Orthorhombic GdCo2Ge from first principles

The starting structure is that of TmPt2Si (Pnma), with Tm replaced by Gd, Pt replaced by Co, and Si replaced by Ge.

Method
VASP relaxed the atoms and the lattice in PBE+U, with PBE PAW potentials (Co, Ge_d, Gd), a 520 eV cutoff, Gaussian smearing of 0.1 eV, U = 6 eV on Gd f and 4×4×5 k-points along the computed cell's own vectors. The spins are collinear and spin–orbit coupling is left out, so no moment has an orbital part. An atom's moment is the part within a sphere round it, so the atoms' moments needn't add up to the cell's. In a test, such moments on V to Ni lay typically 0.2 to 0.4 μB from measured ordered moments. In a test, a search of spin orders like the one below ended with antiparallel spins for three in four known antiferromagnets, and with parallel ones for seven in eight ferromagnets.

Computing times, on virtual CPUs of a shared Intel Xeon server
Method | k-points | Work | Runs | Total CPU time
PBE+U (VASP) | 4×4×5 | 1 cell of 16 atoms, relaxed | 4 | 29 h
A total includes any relaxation, mostly from another method's geometry, and further runs for band edges, spin states, other properties or references, whose cells and meshes can differ.

A machine-learned potential finds that the relaxed structure, once disturbed, distorts and gains about 37 meV per atom or more. The PBE+U formation energy is against the pure elements, each relaxed by the same method, and has no fitted corrections. In a test on known compounds, such values lay typically 0.05 eV per atom from measured enthalpies, and over 0.18 in one case of ten. It doesn't show whether the crystal is stable against other compounds.

Structure
The crystal is orthorhombic, Pnma (No. 62), with a = 7.258 Å, b = 6.421 Å, c = 5.571 Å. These and the sites are of the conventional cell, and the computed one has 16 atoms.

Element | Site | Position | Spin moment in PBE+U (μB)
Co | 8d | 0.1666, 0.0597, 0.0868 | −0.84
Ge | 4c | 0.3759, 1/4, 0.3460 | 0.01
Gd | 4c | 0.0309, 1/4, 0.6484 | 6.98

Results
Net spin moment of the 16-atom cell: PBE+U gives 22.98 μB
Formation energy: PBE+U gives −0.339 eV/atom
Volume: PBE+U gives 16.23 Å³ per atom

In PBE+U the state given has antiparallel spins that don't cancel, and no gap or one of under 0.1 eV. Its spins started with sizes of 2.5 μB on Co and 7 μB on Gd. The crystal was first relaxed from a start with the spin of Gd opposed to those of the 3d metals, and two other patterns of signs were then tried at that geometry. The first state is the one given. The nearest other had parallel spins, with a net moment of 32.20 μB for this cell, and lay 24 meV per atom of Co or Gd above it. An order that wasn't tried may lie lower. The relaxation kept the symmetry of the atoms and their starting spins. Any distortions of under 0.02 Å were then averaged out.